Relaxed structures: ReNBr

In ReNBr, every Re atom was replaced by Mn, Tc, W or Os. Each began in the structure of ReNBr, and the atoms and the lattice relaxed within its symmetry.

ReNBr (P-6m2), unstable to distortion according to a learned potential, relaxed in LDA (VASP):
{"group": "P-6m2", "cell": {"a": 2.909, "c": 11.115}, "sites": [["Br", "2h", "1/3", "2/3", 0.3196], ["N", "2g", 0, 0, 0.1073], ["Re", "1b", 0, 0, 0.5], ["Re", "1c", "1/3", "2/3", 0]]}

MnNBr (P-6m2), spin-polarized, not the ground state, unstable to distortion according to a learned potential, relaxed in rVV10 (our DFT code):
{"group": "P-6m2", "cell": {"a": 3.534, "c": 10.445}, "sites": [["Br", "2h", "1/3", "2/3", 0.334], ["Mn", "1b", 0, 0, 0.5], ["Mn", "1c", "1/3", "2/3", 0], ["N", "2g", 0, 0, 0.0623]]}

MnNBr (P-6m2), spin-polarized, not the ground state, unstable to distortion according to a learned potential, relaxed in LDA (VASP):
{"group": "P-6m2", "cell": {"a": 3.345, "c": 10.262}, "sites": [["Br", "2h", "1/3", "2/3", 0.3336], ["Mn", "1b", 0, 0, 0.5], ["Mn", "1c", "1/3", "2/3", 0], ["N", "2g", 0, 0, 0.0637]]}

TcNBr (P-6m2), unstable to distortion according to a learned potential, relaxed in rVV10 (our DFT code):
{"group": "P-6m2", "cell": {"a": 3.005, "c": 11.415}, "sites": [["Br", "2h", "1/3", "2/3", 0.3238], ["N", "2g", 0, 0, 0.1037], ["Tc", "1b", 0, 0, 0.5], ["Tc", "1c", "1/3", "2/3", 0]]}

TcNBr (P-6m2), unstable to distortion according to a learned potential, relaxed in LDA (VASP):
{"group": "P-6m2", "cell": {"a": 2.902, "c": 10.999}, "sites": [["Br", "2h", "1/3", "2/3", 0.3215], ["N", "2g", 0, 0, 0.1071], ["Tc", "1b", 0, 0, 0.5], ["Tc", "1c", "1/3", "2/3", 0]]}

WNBr (P-6m2), unstable to distortion according to a learned potential, relaxed in rVV10 (our DFT code):
{"group": "P-6m2", "cell": {"a": 3.087, "c": 11.23}, "sites": [["Br", "2h", "1/3", "2/3", 0.3223], ["N", "2g", 0, 0, 0.1014], ["W", "1b", 0, 0, 0.5], ["W", "1c", "1/3", "2/3", 0]]}

WNBr (P-6m2), unstable to distortion according to a learned potential, relaxed in LDA (VASP):
{"group": "P-6m2", "cell": {"a": 3.004, "c": 10.757}, "sites": [["Br", "2h", "1/3", "2/3", 0.3201], ["N", "2g", 0, 0, 0.1055], ["W", "1b", 0, 0, 0.5], ["W", "1c", "1/3", "2/3", 0]]}

OsNBr (P-6m2), unstable to distortion according to a learned potential, relaxed in rVV10 (our DFT code):
{"group": "P-6m2", "cell": {"a": 2.973, "c": 12.038}, "sites": [["Br", "2h", "1/3", "2/3", 0.3235], ["N", "2g", 0, 0, 0.1001], ["Os", "1b", 0, 0, 0.5], ["Os", "1c", "1/3", "2/3", 0]]}

OsNBr (P-6m2), unstable to distortion according to a learned potential, relaxed in LDA (VASP):
{"group": "P-6m2", "cell": {"a": 2.896, "c": 11.613}, "sites": [["Br", "2h", "1/3", "2/3", 0.323], ["N", "2g", 0, 0, 0.1026], ["Os", "1b", 0, 0, 0.5], ["Os", "1c", "1/3", "2/3", 0]]}

MnNBr (P-6m2), held on the lattice of ReNBr, spin-polarized, relaxed in rVV10 (our DFT code):
{"group": "P-6m2", "cell": {"a": 2.987, "c": 11.535}, "sites": [["Br", "2h", "1/3", "2/3", 0.3375], ["Mn", "1b", 0, 0, 0.5], ["Mn", "1c", "1/3", "2/3", 0], ["N", "2g", 0, 0, 0.0646]]}

MnNBr (P-6m2), held on the lattice of ReNBr, spin-polarized, relaxed in LDA (VASP):
{"group": "P-6m2", "cell": {"a": 2.909, "c": 11.116}, "sites": [["Br", "2h", "1/3", "2/3", 0.3403], ["Mn", "1b", 0, 0, 0.5], ["Mn", "1c", "1/3", "2/3", 0], ["N", "2g", 0, 0, 0.0677]]}
